Trigonal BaCa2Ta3O9 from first principles

BaCa2Ta3O9 was built from SrRuO3 (R3m; itself made from BaTiO3 by substitution) by replacing Ru by Ti, then replacing Ti by Ta, then replacing Sr by Ba, then replacing 66.7% of the Ba by Ca in an ordered pattern.

Structure relaxed by PBEsol in the program VASP. Relaxed separately: the machine-learned potential SevenNet-l3i5.

Computing times, on virtual CPUs of a shared server
Method | k-points | One run
PBEsol (VASP) | 6×6×4 | 4.1 min on 2 CPUs
SevenNet-l3i5 | n/a | 1.4 s on 1 CPU
One run is the wall time to compute the 15-atom cell from scratch, at fixed geometry with those k-points, plus any analysis of its bands, orbitals and charges, which differs between methods.

A machine-learned potential finds that this structure, once disturbed, distorts and gains at least 7 meV per atom. The density of states is a broadened average over interpolated bands, and can be 20% or more from the value at the Fermi level itself. The k-mesh alone can make changes of about 3% in the density of states, so its trend here is hardly resolved.

The crystal is trigonal (P-3m1). Its primitive cell in extended XYZ format, in Å:
15
Lattice="2.8469 -1.6437 4.649 -2.8469 -1.6437 4.649 0 -6.5589 -2.3189" pbc="T T T"
O -1.454 -5.795 2.288
O -1.393 -8.972 4.614
O 1.423 -4.104 4.611
O 0 -8.168 2.34
O 0 -4.926 6.935
O 0 -4.955 -0.086
O 1.454 -5.795 2.288
O 1.393 -8.972 4.614
O -1.423 -4.104 4.611
Ca 0 -9.615 7.02
Ca 0 -6.795 4.531
Ba 0 -3.282 2.286
Ta 0 -6.562 1.127
Ta 0 -3.298 5.767
Ta 0 -6.554 8.103

Property | PBEsol | SevenNet-l3i5
Formation energy (eV/atom) | −2.912 | −2.799
Volume per atom (Å³) | 13.02 | 13.45
Density of states within 0.4 eV of E_F (states/eV per atom) | 0.23 | n/a

It has no band gap in PBEsol, and the states at the Fermi level are mainly Ta d.

At 0 K, SevenNet-l3i5 finds it unstable, with imaginary vibration at the zone centre (down to 118i cm⁻¹).